Relaxed structures: LaC2

In LaC2, one C atom in 16 was replaced by B, N or S. All runs used one cell of 24 atoms, in which the atoms and the lattice relaxed.

S substituting for C in LaC2 (I4/mmm), 1 in 16, relaxed in r2SCAN (VASP):
{"group": "I4mm", "cell": {"a": 7.919, "c": 13.31}, "sites": [["C", "2a", 0, 0, 0.3134], ["C", "2a", 0, 0, 0.6942], ["C", "2a", 0, 0, 0.7907], ["C", "4b", 0, 0.5, 0.2046], ["C", "4b", 0, 0.5, 0.3016], ["C", "8c", 0.2452, 0.2452, 0.9533], ["C", "8c", 0.2476, 0.2476, 0.5497], ["La", "2a", 0, 0, 0.4944], ["La", "2a", 0, 0, 0.9796], ["La", "4b", 0, 0.5, 0.0027], ["La", "8c", 0.2485, 0.2485, 0.2533], ["S", "2a", 0, 0, 0.1845]]}

S substituting for C in LaC2 (I4/mmm), 1 in 16, relaxed in PBEsol (Quantum ESPRESSO):
{"group": "I4mm", "cell": {"a": 7.798, "c": 13.21}, "sites": [["C", "2a", 0, 0, 0.3129], ["C", "2a", 0, 0, 0.6934], ["C", "2a", 0, 0, 0.7912], ["C", "4b", 0, 0.5, 0.204], ["C", "4b", 0, 0.5, 0.3024], ["C", "8c", 0.2457, 0.2457, 0.9527], ["C", "8c", 0.2478, 0.2478, 0.5506], ["La", "2a", 0, 0, 0.4953], ["La", "2a", 0, 0, 0.9796], ["La", "4b", 0, 0.5, 0.0028], ["La", "8c", 0.2489, 0.2489, 0.2531], ["S", "2a", 0, 0, 0.1835]]}
